Relaxed structures: In4GaAs4Sb

Biaxial strain was applied to In4GaAs4Sb in the (001) plane. Positive strain is tensile. Indices refer to the conventional cell of the ordered crystal (I-4m2). The atoms and the rest of the lattice relaxed, so that the only stress is the imposed one.

In4GaAs4Sb (I-4m2), relaxed in r2SCAN+D3(BJ)-ATM:
{"group": "I-4m2", "cell": {"a": 4.304, "c": 30.474}, "sites": [["As", "4e", 0, 0, 0.1072], ["As", "4e", 0, 0, 0.2927], ["Ga", "2c", 0, 0.5, 0.25], ["In", "4f", 0, 0.5, 0.0572], ["In", "4f", 0, 0.5, 0.6572], ["Sb", "2b", 0, 0, 0.5]]}

In4GaAs4Sb (I-4m2), relaxed in HSE06:
{"group": "I-4m2", "cell": {"a": 4.317, "c": 30.612}, "sites": [["As", "4e", 0, 0, 0.1069], ["As", "4e", 0, 0, 0.2931], ["Ga", "2c", 0, 0.5, 0.25], ["In", "4f", 0, 0.5, 0.0568], ["In", "4f", 0, 0.5, 0.6568], ["Sb", "2b", 0, 0, 0.5]]}

In4GaAs4Sb (I-4m2), -0.75% biaxial strain in the (001) plane, relaxed in r2SCAN:
{"group": "I-4m2", "cell": {"a": 4.289, "c": 30.833}, "sites": [["As", "4e", 0, 0, 0.1071], ["As", "4e", 0, 0, 0.2928], ["Ga", "2c", 0, 0.5, 0.25], ["In", "4f", 0, 0.5, 0.0571], ["In", "4f", 0, 0.5, 0.657], ["Sb", "2b", 0, 0, 0.5]]}

In4GaAs4Sb (I-4m2), -0.75% biaxial strain in the (001) plane, relaxed in PBEsol:
{"group": "I-4m2", "cell": {"a": 4.277, "c": 30.672}, "sites": [["As", "4e", 0, 0, 0.107], ["As", "4e", 0, 0, 0.2929], ["Ga", "2c", 0, 0.5, 0.25], ["In", "4f", 0, 0.5, 0.0571], ["In", "4f", 0, 0.5, 0.657], ["Sb", "2b", 0, 0, 0.5]]}

In4GaAs4Sb (I-4m2), -0.75% biaxial strain in the (001) plane, relaxed in HSE06:
{"group": "I-4m2", "cell": {"a": 4.284, "c": 30.843}, "sites": [["As", "4e", 0, 0, 0.1068], ["As", "4e", 0, 0, 0.2931], ["Ga", "2c", 0, 0.5, 0.25], ["In", "4f", 0, 0.5, 0.0568], ["In", "4f", 0, 0.5, 0.6567], ["Sb", "2b", 0, 0, 0.5]]}

In4GaAs4Sb (I-4m2), +0.75% biaxial strain in the (001) plane, relaxed in r2SCAN:
{"group": "I-4m2", "cell": {"a": 4.354, "c": 30.355}, "sites": [["As", "4e", 0, 0, 0.1072], ["As", "4e", 0, 0, 0.2928], ["Ga", "2c", 0, 0.5, 0.25], ["In", "4f", 0, 0.5, 0.0572], ["In", "4f", 0, 0.5, 0.6572], ["Sb", "2b", 0, 0, 0.5]]}

In4GaAs4Sb (I-4m2), +0.75% biaxial strain in the (001) plane, relaxed in PBEsol:
{"group": "I-4m2", "cell": {"a": 4.341, "c": 30.176}, "sites": [["As", "4e", 0, 0, 0.1072], ["As", "4e", 0, 0, 0.2928], ["Ga", "2c", 0, 0.5, 0.25], ["In", "4f", 0, 0.5, 0.0572], ["In", "4f", 0, 0.5, 0.6571], ["Sb", "2b", 0, 0, 0.5]]}

In4GaAs4Sb (I-4m2), +0.75% biaxial strain in the (001) plane, relaxed in HSE06:
{"group": "I-4m2", "cell": {"a": 4.349, "c": 30.379}, "sites": [["As", "4e", 0, 0, 0.1069], ["As", "4e", 0, 0, 0.2931], ["Ga", "2c", 0, 0.5, 0.25], ["In", "4f", 0, 0.5, 0.0569], ["In", "4f", 0, 0.5, 0.6568], ["Sb", "2b", 0, 0, 0.5]]}

In4GaAs4Sb (I-4m2), +1.5% biaxial strain in the (001) plane, relaxed in r2SCAN:
{"group": "I-4m2", "cell": {"a": 4.386, "c": 30.111}, "sites": [["As", "4e", 0, 0, 0.1073], ["As", "4e", 0, 0, 0.2927], ["Ga", "2c", 0, 0.5, 0.25], ["In", "4f", 0, 0.5, 0.0573], ["In", "4f", 0, 0.5, 0.6572], ["Sb", "2b", 0, 0, 0.5]]}

In4GaAs4Sb (I-4m2), +1.5% biaxial strain in the (001) plane, relaxed in PBEsol:
{"group": "I-4m2", "cell": {"a": 4.373, "c": 29.922}, "sites": [["As", "4e", 0, 0, 0.1072], ["As", "4e", 0, 0, 0.2927], ["Ga", "2c", 0, 0.5, 0.25], ["In", "4f", 0, 0.5, 0.0573], ["In", "4f", 0, 0.5, 0.6572], ["Sb", "2b", 0, 0, 0.5]]}

In4GaAs4Sb (I-4m2), +1.5% biaxial strain in the (001) plane, relaxed in r2SCAN+D3(BJ)-ATM:
{"group": "I-4m2", "cell": {"a": 4.369, "c": 29.976}, "sites": [["As", "4e", 0, 0, 0.1074], ["As", "4e", 0, 0, 0.2927], ["Ga", "2c", 0, 0.5, 0.25], ["In", "4f", 0, 0.5, 0.0573], ["In", "4f", 0, 0.5, 0.6573], ["Sb", "2b", 0, 0, 0.5]]}

In4GaAs4Sb (I-4m2), +1.5% biaxial strain in the (001) plane, relaxed in HSE06:
{"group": "I-4m2", "cell": {"a": 4.381, "c": 30.143}, "sites": [["As", "4e", 0, 0, 0.107], ["As", "4e", 0, 0, 0.2931], ["Ga", "2c", 0, 0.5, 0.25], ["In", "4f", 0, 0.5, 0.0569], ["In", "4f", 0, 0.5, 0.6569], ["Sb", "2b", 0, 0, 0.5]]}

In4GaAs4Sb (I-4m2), +1.5% biaxial strain in the (001) plane, other dimensions held, relaxed in r2SCAN:
{"group": "I-4m2", "cell": {"a": 4.386, "c": 30.597}, "sites": [["As", "4e", 0, 0, 0.1071], ["As", "4e", 0, 0, 0.2929], ["Ga", "2c", 0, 0.5, 0.25], ["In", "4f", 0, 0.5, 0.0571], ["In", "4f", 0, 0.5, 0.6571], ["Sb", "2b", 0, 0, 0.5]]}

In4GaAs4Sb (I-4m2), +1.5% biaxial strain in the (001) plane, other dimensions held, relaxed in PBEsol:
{"group": "I-4m2", "cell": {"a": 4.373, "c": 30.426}, "sites": [["As", "4e", 0, 0, 0.1071], ["As", "4e", 0, 0, 0.2929], ["Ga", "2c", 0, 0.5, 0.25], ["In", "4f", 0, 0.5, 0.0571], ["In", "4f", 0, 0.5, 0.657], ["Sb", "2b", 0, 0, 0.5]]}

In4GaAs4Sb (I-4m2), +1.5% biaxial strain in the (001) plane, other dimensions held, relaxed in HSE06:
{"group": "I-4m2", "cell": {"a": 4.381, "c": 30.611}, "sites": [["As", "4e", 0, 0, 0.1068], ["As", "4e", 0, 0, 0.2932], ["Ga", "2c", 0, 0.5, 0.25], ["In", "4f", 0, 0.5, 0.0568], ["In", "4f", 0, 0.5, 0.6567], ["Sb", "2b", 0, 0, 0.5]]}
